Relaxed structures: HfZr3O

In HfZr3O, every O atom was replaced by C or N. Each began in the structure of HfZr3O, and the atoms and the lattice relaxed within its symmetry.

HfZr3O (Pm-3m), relaxed in BEEF-vdW (VASP):
{"group": "Pm-3m", "cell": {"a": 4.551}, "sites": [["Hf", "1a", 0, 0, 0], ["O", "1b", 0.5, 0.5, 0.5], ["Zr", "3c", 0, 0.5, 0.5]]}

HfZr3C (Pm-3m), relaxed in BEEF-vdW (VASP):
{"group": "Pm-3m", "cell": {"a": 4.615}, "sites": [["C", "1b", 0.5, 0.5, 0.5], ["Hf", "1a", 0, 0, 0], ["Zr", "3c", 0, 0.5, 0.5]]}

HfZr3C (Pm-3m), relaxed in SCAN (VASP):
{"group": "Pm-3m", "cell": {"a": 4.599}, "sites": [["C", "1b", 0.5, 0.5, 0.5], ["Hf", "1a", 0, 0, 0], ["Zr", "3c", 0, 0.5, 0.5]]}

HfZr3N (Pm-3m), relaxed in BEEF-vdW (VASP):
{"group": "Pm-3m", "cell": {"a": 4.558}, "sites": [["Hf", "1a", 0, 0, 0], ["N", "1b", 0.5, 0.5, 0.5], ["Zr", "3c", 0, 0.5, 0.5]]}

HfZr3N (Pm-3m), relaxed in SCAN (VASP):
{"group": "Pm-3m", "cell": {"a": 4.535}, "sites": [["Hf", "1a", 0, 0, 0], ["N", "1b", 0.5, 0.5, 0.5], ["Zr", "3c", 0, 0.5, 0.5]]}

HfZr3C (Pm-3m), held on the lattice of HfZr3O, relaxed in BEEF-vdW (VASP):
{"group": "Pm-3m", "cell": {"a": 4.551}, "sites": [["C", "1b", 0.5, 0.5, 0.5], ["Hf", "1a", 0, 0, 0], ["Zr", "3c", 0, 0.5, 0.5]]}

HfZr3C (Pm-3m), held on the lattice of HfZr3O, relaxed in SCAN (VASP):
{"group": "Pm-3m", "cell": {"a": 4.518}, "sites": [["C", "1b", 0.5, 0.5, 0.5], ["Hf", "1a", 0, 0, 0], ["Zr", "3c", 0, 0.5, 0.5]]}
